Relaxed structures: GdPd2O4

One point defect at a time was put into GdPd2O4: O vacancy; Gd-on-Pd antisite; Gd vacancy. The perfect cell has 28 atoms. Its lattice was held, and the atoms relaxed.

GdPd2O4 (I41/a), spin-polarized, relaxed in PBEsol:
{"group": "I4_1/a", "origin": 2, "cell": {"a": 5.748, "c": 10.035}, "sites": [["Gd", "4a", 0, 0.25, 0.125], ["O", "16f", 0.1537, 0.056, 0.3237], ["Pd", "8d", 0, 0, 0.5]]}

GdPd2O4 (I41/a), spin-polarized, relaxed in r2SCAN:
{"group": "I4_1/a", "origin": 2, "cell": {"a": 5.788, "c": 10.088}, "sites": [["Gd", "4a", 0, 0.25, 0.125], ["O", "16f", 0.1534, 0.0557, 0.3236], ["Pd", "8d", 0, 0, 0.5]]}

A neutral O vacancy in GdPd2O4 (I41/a), 28-atom cell, spin-polarized, relaxed in PBEsol:
27
Lattice="-2.8742 2.8742 5.0174 2.8742 -2.8742 5.0174 5.7484 5.7484 0" pbc="T T T"
Pd 2.895 4.289 1.265
O 4.655 4.872 2.017
O 1.095 0.989 2.09
O 3.746 1.731 3.026
O 1.977 3.923 3.048
Pd 1.457 5.712 3.779
Pd 4.305 5.77 3.782
Pd 1.337 0.096 3.861
O 6.671 1.744 4.514
O -0.854 3.933 4.476
O 4.862 3.992 4.52
Gd 2.871 -2.842 5.032
Gd 2.954 2.886 5.006
O 1.739 -0.878 5.546
O 4.02 0.852 5.497
O 1.761 4.809 5.54
O 3.952 6.617 5.542
Pd 0.001 1.361 6.164
Pd -0.007 4.27 6.277
Pd 5.744 4.314 6.3
O 1.756 2.014 6.875
O 3.987 3.734 7.024
Gd 2.813 0.085 7.428
Gd 2.895 5.741 7.544
O -0.887 1.202 8.05
O 6.636 4.658 8.062
Pd 1.463 2.844 8.735

A neutral O vacancy in GdPd2O4 (I41/a), 28-atom cell, spin-polarized, relaxed in r2SCAN:
27
Lattice="-2.8941 2.8941 5.044 2.8941 -2.8941 5.044 5.7882 5.7882 0" pbc="T T T"
Pd 2.917 4.318 1.274
O 4.686 4.908 2.028
O 1.096 0.99 2.09
O 3.769 1.744 3.05
O 1.989 3.949 3.071
Pd 1.47 5.753 3.804
Pd 4.338 5.811 3.802
Pd 1.34 0.086 3.867
O 6.718 1.758 4.539
O -0.853 3.955 4.498
O 4.9 4.025 4.544
Gd 2.985 2.917 5.037
Gd 2.892 -2.862 5.06
O 4.049 0.86 5.527
O 1.747 -0.88 5.569
O 1.774 4.845 5.576
O 3.977 6.659 5.573
Pd -0.012 1.371 6.203
Pd -0.006 4.303 6.313
Pd 5.787 4.345 6.334
O 1.761 2.023 6.905
O 4.021 3.761 7.063
Gd 2.836 0.091 7.457
Gd 2.906 5.774 7.585
O -0.891 1.208 8.093
O 6.689 4.688 8.104
Pd 1.476 2.864 8.782

A neutral Gd-on-Pd antisite in GdPd2O4 (I41/a), 28-atom cell, spin-polarized, relaxed in PBEsol:
28
Lattice="-2.8742 2.8742 5.0174 2.8742 -2.8742 5.0174 5.7484 5.7484 0" pbc="T T T"
Pd 2.874 4.311 1.254
O 1.204 0.692 1.916
O 4.603 4.938 2.003
Gd 0.123 2.828 2.51
Gd 5.663 2.895 2.493
O 3.794 1.703 3.034
O 2.046 4.014 3.026
Pd 1.437 0 3.763
Pd 1.437 5.748 3.763
Pd 4.235 5.809 3.76
O 1.044 1.849 4.353
O 6.577 1.735 4.5
O -0.848 3.915 4.515
O 4.829 4.045 4.492
Gd 2.96 2.854 5.033
Gd 8.499 2.92 5.016
O 4.02 0.811 5.523
O 1.768 4.847 5.512
O 3.768 6.663 5.509
O 1.67 -0.692 5.61
Gd 0 1.437 6.272
Pd 0.042 4.317 6.265
Pd 5.707 4.305 6.279
O 1.981 1.959 7.035
O 3.981 3.775 7.031
O 6.596 4.707 8.028
O 4.704 6.773 8.19
Pd 1.514 2.814 8.784

A neutral Gd-on-Pd antisite in GdPd2O4 (I41/a), 28-atom cell, spin-polarized, relaxed in r2SCAN:
28
Lattice="-2.8941 2.8941 5.044 2.8941 -2.8941 5.044 5.7882 5.7882 0" pbc="T T T"
Pd 2.894 4.341 1.261
O 1.219 0.696 1.925
O 4.635 4.963 2.013
Gd 0.113 2.853 2.522
Gd 5.714 2.91 2.515
O 2.052 4.04 3.043
O 3.819 1.731 3.054
Pd 1.447 0 3.783
Pd 1.447 5.788 3.783
Pd 4.253 5.832 3.78
O 1.032 1.858 4.373
O 6.63 1.748 4.522
O -0.85 3.96 4.538
O 4.863 4.057 4.512
Gd 8.569 2.936 5.044
Gd 2.968 2.878 5.051
O 1.776 4.895 5.548
O 3.805 6.7 5.538
O 1.675 -0.696 5.641
O 4.047 0.825 5.553
Gd 0 1.447 6.305
Pd 5.75 4.309 6.308
Pd 0.039 4.373 6.302
O 1.984 1.982 7.072
O 4.012 3.787 7.062
O 6.638 4.722 8.072
O -1.032 1.036 8.237
Pd 1.535 2.85 8.83

A neutral Gd vacancy in GdPd2O4 (I41/a), 28-atom cell, spin-polarized, relaxed in PBEsol:
{"group": "C2", "cell": {"a": 8.129, "b": 10.035, "c": 8.129, "beta": 90.0}, "sites": [["Gd", "2b", 0, 0.9985, 0.5], ["Gd", "4c", 0.2414, 0.7486, 0.7557], ["O", "4c", 0.0125, 0.2957, 0.8085], ["O", "4c", 0.0324, 0.7996, 0.3272], ["O", "4c", 0.0762, 0.5509, 0.705], ["O", "4c", 0.0832, 0.0521, 0.2349], ["O", "4c", 0.1721, 0.1962, 0.5223], ["O", "4c", 0.1942, 0.71, 0.0252], ["O", "4c", 0.2037, 0.9524, 0.9213], ["O", "4c", 0.2343, 0.4443, 0.4199], ["Pd", "4c", 0.1157, 0.1279, 0.8719], ["Pd", "4c", 0.1204, 0.373, 0.6182], ["Pd", "4c", 0.1307, 0.6208, 0.3717], ["Pd", "4c", 0.1381, 0.8793, 0.1302]]}

A neutral Gd vacancy in GdPd2O4 (I41/a), 28-atom cell, spin-polarized, relaxed in r2SCAN:
{"group": "C2", "cell": {"a": 8.186, "b": 10.088, "c": 8.186, "beta": 90.0}, "sites": [["Gd", "2b", 0, 0.9972, 0.5], ["Gd", "4c", 0.243, 0.7488, 0.7558], ["O", "4c", 0.013, 0.2967, 0.8086], ["O", "4c", 0.0331, 0.7991, 0.3257], ["O", "4c", 0.075, 0.5507, 0.7003], ["O", "4c", 0.0836, 0.0529, 0.2355], ["O", "4c", 0.1727, 0.1951, 0.5239], ["O", "4c", 0.1947, 0.7106, 0.0247], ["O", "4c", 0.2018, 0.9537, 0.9227], ["O", "4c", 0.235, 0.4428, 0.418], ["Pd", "4c", 0.1147, 0.1289, 0.8723], ["Pd", "4c", 0.1208, 0.3724, 0.617], ["Pd", "4c", 0.1322, 0.6198, 0.3693], ["Pd", "4c", 0.1383, 0.8799, 0.1302]]}
